Computed properties of W2IrRu (P4/mmm)

W2IrRu was built from W2IrRh (P4/mmm) by replacing Rh by Ru.

The DFT code relaxed the cell in r2SCAN, with the DFT code's soft PAW datasets, plane waves to 500 eV, Gaussian smearing of 0.1 eV. A copy was also relaxed with the hybrid HSE06.

Computing times, on virtual CPUs of a shared Intel Xeon server
Method | k-points | One run
r2SCAN | 13×13×5 | 42 s on 1 CPU
r2SCAN+SOC | 13×13×5 | 52 s on 1 CPU
HSE06 | 11×11×4 | 78 s on 2 CPUs
HSEsol | 11×11×4 | 73 s on 2 CPUs
PBEsol+DMFT (w2dynamics) | 22×22×8 | not given
One run is the wall time to compute the 4-atom cell from scratch, at fixed geometry with those k-points, plus any analysis of its bands, orbitals and charges, which differs between methods. DMFT's k-points and times are for primitive cells, which can have fewer atoms, and one run covers its bands and all the iterations of its loop.

The plasma energy is the unscreened one, from the bands' slopes on the Fermi surface, which was sampled on a fine grid of its own, and not on the k-mesh. It is not the plasmon's energy, which is shifted by transitions between bands. Among metals that have been measured, Drude fits to optical data mostly come within 10% of such values for simple and noble metals. They are up to about 40% lower for transition metals and their compounds, and lower still for strongly correlated ones. The mean over directions is a root mean square. Spin-orbit coupling can matter with Ir and W: in tests on metals with 5d elements, it lowered the plasma energy by 5% typically and 17% at most. The resistivity is only the part that phonons cause in a perfect, ordered crystal, by the Boltzmann equation with harmonic phonons and no thermal expansion. In tests, half of 74 compounds measured 1.1 to 2 times r2SCAN's value, or 1.2 to 2.1 times PBEsol's, in part from their defects. A quarter measured more, carbides often several times as much, and a few about a third less than was computed. Spin-orbit coupling is left out, and can matter with Ir or W: in tests with Ta, W, Re, Ir and Pt, leaving it out put the resistivity 4 to 36% low. The mean over directions is the inverse of the mean conductivity, and is near a polycrystal's value. HSE06 tends to make a metal's bands too wide and its moments too large, so a GGA is often nearer to measurement.

The crystal is tetragonal (P4/mmm). Its primitive cell in extended XYZ format, in Å:
4
Lattice="2.7711 0 0 0 2.7711 0 0 0 7.7147" pbc="T T T"
Ru 1.386 1.386 0
W 0 0 1.903
W 0 0 5.811
Ir 1.386 1.386 3.857

Property | r2SCAN | HSE06
Formation energy (eV/atom) | −0.103 | −0.124
Volume per atom (Å³) | 14.81 | 14.64
Resistivity from phonons at 300 K (mean over directions), in μΩ cm | 12.4 | n/a
Drude plasma energy (mean over directions), in eV | 7.67 | n/a

It has no band gap in r2SCAN, and the states at the Fermi level are mainly W d and Ru d. It has none in HSE06 or HSEsol either. Dynamical mean-field theory (PBEsol+DMFT in w2dynamics; U = 4.7 eV and J = 0.62 eV on Ru d) describes the paramagnet at 600 K. Such results depend on U and J. The paramagnet is a Fermi liquid. It has a mass enhancement of 1.1 and no large unscreened d moment.

At 0 K, r2SCAN finds no imaginary vibration in a supercell of 200 atoms.